Relaxed structures: Zr6FeTe2

In Zr6FeTe2, a fraction x of the Te atoms was replaced by S. Every composition used one cell of 9 atoms with 2 of these sites, and the atoms and the lattice relaxed.

Zr6FeTe2 (P-62m), relaxed in LAK (VASP):
{"group": "P-62m", "cell": {"a": 7.905, "c": 3.652}, "sites": [["Fe", "1a", 0, 0, 0], ["Te", "2d", "1/3", "2/3", 0.5], ["Zr", "3f", 0, 0.5954, 0], ["Zr", "3g", 0, 0.2392, 0.5]]}

Zr6FeTeS (P-6), relaxed in PBEsol (VASP):
{"group": "P-6", "cell": {"a": 7.547, "c": 3.481}, "sites": [["Fe", "1a", 0, 0, 0], ["S", "1f", "2/3", "1/3", 0.5], ["Te", "1d", "1/3", "2/3", 0.5], ["Zr", "3j", 0.4282, 0.3994, 0], ["Zr", "3k", 0.2493, 0.0073, 0.5]]}

Zr6FeTeS (P-6), relaxed in LDA (Quantum ESPRESSO):
{"group": "P-6", "cell": {"a": 7.476, "c": 3.463}, "sites": [["Fe", "1a", 0, 0, 0], ["S", "1f", "2/3", "1/3", 0.5], ["Te", "1d", "1/3", "2/3", 0.5], ["Zr", "3j", 0.4293, 0.3998, 0], ["Zr", "3k", 0.2496, 0.0083, 0.5]]}

Zr6FeTeS (P-6), relaxed in LAK (VASP):
{"group": "P-6", "cell": {"a": 7.721, "c": 3.578}, "sites": [["Fe", "1a", 0, 0, 0], ["S", "1f", "2/3", "1/3", 0.5], ["Te", "1d", "1/3", "2/3", 0.5], ["Zr", "3j", 0.4245, 0.4005, 0], ["Zr", "3k", 0.2474, 0.0057, 0.5]]}

Zr6FeS2 (P-62m), relaxed in PBEsol (VASP):
{"group": "P-62m", "cell": {"a": 7.276, "c": 3.472}, "sites": [["Fe", "1a", 0, 0, 0], ["S", "2d", "1/3", "2/3", 0.5], ["Zr", "3f", 0, 0.5808, 0], ["Zr", "3g", 0, 0.2511, 0.5]]}

Zr6FeS2 (P-62m), relaxed in LDA (Quantum ESPRESSO):
{"group": "P-62m", "cell": {"a": 7.209, "c": 3.446}, "sites": [["Fe", "1a", 0, 0, 0], ["S", "2d", "1/3", "2/3", 0.5], ["Zr", "3f", 0, 0.5799, 0], ["Zr", "3g", 0, 0.2511, 0.5]]}

Zr6FeS2 (P-62m), relaxed in LAK (VASP):
{"group": "P-62m", "cell": {"a": 7.457, "c": 3.565}, "sites": [["Fe", "1a", 0, 0, 0], ["S", "2d", "1/3", "2/3", 0.5], ["Zr", "3f", 0, 0.5829, 0], ["Zr", "3g", 0, 0.2497, 0.5]]}
